LuNi4As2 (P42/mnm)

The starting structure is Materials Project mp-1104964.

VASP relaxed the atoms and the lattice in PBE, with PBE PAW potentials (Ni_pv, As, Lu_3), a 520 eV cutoff, Gaussian smearing of 0.1 eV and 4×4×7 k-points along the computed cell's own vectors. The spins are collinear and spin–orbit coupling is left out, so no moment has an orbital part. An atom's moment is the part within a sphere round it, so the atoms' moments needn't add up to the cell's.

Computing times, on virtual CPUs of a shared server
Method | k-points | Work | Runs | Total CPU time
PBE (VASP) | 4×4×7 | 1 cell of 14 atoms, relaxed | 5 | 5.9 h
A total includes any relaxation, mostly from another method's geometry, and further runs for band edges, spin states, other properties or references, whose cells and meshes can differ.

The PBE formation energy is against the pure elements, each relaxed by the same method, and has no fitted corrections. In a test on known compounds, such values lay typically 0.05 eV per atom from measured enthalpies, and over 0.18 in one case of ten. It doesn't show whether the crystal is stable against other compounds.

The crystal is tetragonal, P42/mnm (No. 136), with a = 7.167 Å, c = 3.769 Å. These and the sites are of the conventional cell, and the computed one has 14 atoms.

Element | Site | Position | Spin moment in PBE (μB)
Ni | 8i | 0.0890, 0.3451, 0 | 0.00
As | 4g | 0.2178, 0.7822, 0 | 0.00
Lu | 2b | 0, 0, 1/2 | 0.00

Property | Method and value
Net spin moment of the 14-atom cell | PBE gives 0.00 μB
Formation energy | PBE gives −0.609 eV/atom
Volume | PBE gives 13.83 Å³ per atom

In PBE the state given has no atom with a moment of 0.1 μB or more, and no gap or one of under 0.1 eV. Its spins started with sizes of 1.5 μB on Ni. The crystal was first relaxed from a start with parallel spins, and two other patterns of signs were then tried at that geometry. Both ended with much the same moments as the first. An order that wasn't tried may lie lower. The relaxation kept the symmetry of the atoms and their starting spins. Any distortions of under 0.02 Å were then averaged out.